Relaxed structures: NiO

In NiO, one Ni atom in 14 was replaced by Mn or Te. All runs used one cell of 28 atoms, in which the atoms and the lattice relaxed.

Mn substituting for Ni in NiO (R-3m), 1 in 14, spin-polarized, relaxed in PBEsol:
{"group": "R-3", "cell": {"a": 7.748, "c": 14.269}, "sites": [["Mn", "3a", 0, 0, 0], ["Ni", "3b", 0, 0, 0.5], ["Ni", "18f", 0.0465, 0.8094, 0.6667], ["Ni", "18f", 0.0488, 0.81, 0.167], ["O", "6c", 0, 0, 0.2503], ["O", "18f", 0.0467, 0.8097, 0.4163], ["O", "18f", 0.0492, 0.8077, 0.9156]]}

Mn substituting for Ni in NiO (R-3m), 1 in 14, spin-polarized, relaxed in r2SCAN:
{"group": "R-3", "cell": {"a": 7.824, "c": 14.454}, "sites": [["Mn", "3a", 0, 0, 0], ["Ni", "3b", 0, 0, 0.5], ["Ni", "18f", 0.0463, 0.8096, 0.6668], ["Ni", "18f", 0.049, 0.8101, 0.1669], ["O", "6c", 0, 0, 0.25], ["O", "18f", 0.0465, 0.8096, 0.4163], ["O", "18f", 0.0491, 0.8052, 0.9151]]}

Te substituting for Ni in NiO (R-3m), 1 in 14, spin-polarized, relaxed in PBEsol:
{"group": "R-3", "cell": {"a": 7.945, "c": 14.086}, "sites": [["Ni", "3b", 0, 0, 0.5], ["Ni", "18f", 0.0385, 0.8094, 0.6694], ["Ni", "18f", 0.0696, 0.8275, 0.1623], ["O", "6c", 0, 0, 0.2454], ["O", "18f", 0.0375, 0.8093, 0.4149], ["O", "18f", 0.0503, 0.7704, 0.9112], ["Te", "3a", 0, 0, 0]]}

Te substituting for Ni in NiO (R-3m), 1 in 14, spin-polarized, relaxed in r2SCAN:
{"group": "R-3", "cell": {"a": 7.991, "c": 14.468}, "sites": [["Ni", "3b", 0, 0, 0.5], ["Ni", "18f", 0.0404, 0.8106, 0.6683], ["Ni", "18f", 0.0659, 0.8223, 0.1659], ["O", "6c", 0, 0, 0.2473], ["O", "18f", 0.0406, 0.8088, 0.4156], ["O", "18f", 0.0517, 0.7811, 0.9126], ["Te", "3a", 0, 0, 0]]}
